Crystal record: Eu2Co15Ga2 (R-3m)

The starting structure is that of Sm2Co15Ga2 (R-3m), with Sm replaced by Eu.

Method
VASP relaxed the atoms and the lattice in PBE+U, with PBE PAW potentials (Co, Ga_d, Eu), a 520 eV cutoff, Gaussian smearing of 0.1 eV, U = 6 eV on Eu f and 4×4×4 k-points along the computed cell's own vectors. The spins are collinear and spin–orbit coupling is left out, so no moment has an orbital part. An atom's moment is the part within a sphere round it, so the atoms' moments needn't add up to the cell's. In a test, such moments on V to Ni lay typically 0.2 to 0.4 μB from measured ordered moments.

Computing times, on virtual CPUs of a shared Intel Xeon server
Method | k-points | Work | Runs | Total CPU time
PBE+U (VASP) | 4×4×4 | 1 cell of 19 atoms, relaxed | 3 | 16 h
A total includes any relaxation, mostly from another method's geometry, and further runs for band edges, spin states, other properties or references, whose cells and meshes can differ.

The PBE+U formation energy is against the pure elements, each relaxed by the same method, and has no fitted corrections. In a test on known compounds, such values lay typically 0.05 eV per atom from measured enthalpies, and over 0.18 in one case of ten.

Structure
The crystal is trigonal (R-3m). Its 19-atom cell in fractional coordinates:
a, b, c = 6.374, 6.374, 6.374 Å; α, β, γ = 83.33°, 83.33°, 83.33°
Co 0 0.5 0
Co 0 0 0.5
Co 0.5 0 0
Co 0.2858 0 0.7142
Co 0.7142 0.2858 0
Co 0 0.7142 0.2858
Co 0.2858 0.7142 0
Co 0 0.2858 0.7142
Co 0.7142 0 0.2858
Co 0.3468 0.8513 0.3468
Co 0.3468 0.3468 0.8513
Co 0.8513 0.3468 0.3468
Co 0.6532 0.1487 0.6532
Co 0.6532 0.6532 0.1487
Co 0.1487 0.6532 0.6532
Ga 0.8934 0.8934 0.8934
Ga 0.1066 0.1066 0.1066
Eu 0.6482 0.6482 0.6482
Eu 0.3518 0.3518 0.3518

Spin moments in μB, in the same order of atoms:
PBE+U: 1.47 1.47 1.47 1.60 1.60 1.60 1.60 1.60 1.60 1.54 1.54 1.54 1.54 1.54 1.54 −0.06 −0.06 −6.72 −6.72

Results
Net spin moment of the 19-atom cell: PBE+U gives 8.18 μB
Formation energy: PBE+U gives 0.026 eV/atom
Volume: PBE+U gives 13.37 Å³ per atom

In PBE+U the state given has antiparallel spins that don't cancel, and no gap or one of under 0.1 eV. Its spins started with sizes of 2.5 μB on Co and 7 μB on Eu. The crystal was relaxed from a start with the spin of Eu opposed to those of the 3d metals. No other order was tried, so the true one is left open. The relaxation kept the symmetry of the atoms and their starting spins. Any distortions of under 0.02 Å were then averaged out.

As the formation energy is positive, the crystal is unstable against its elements in this method.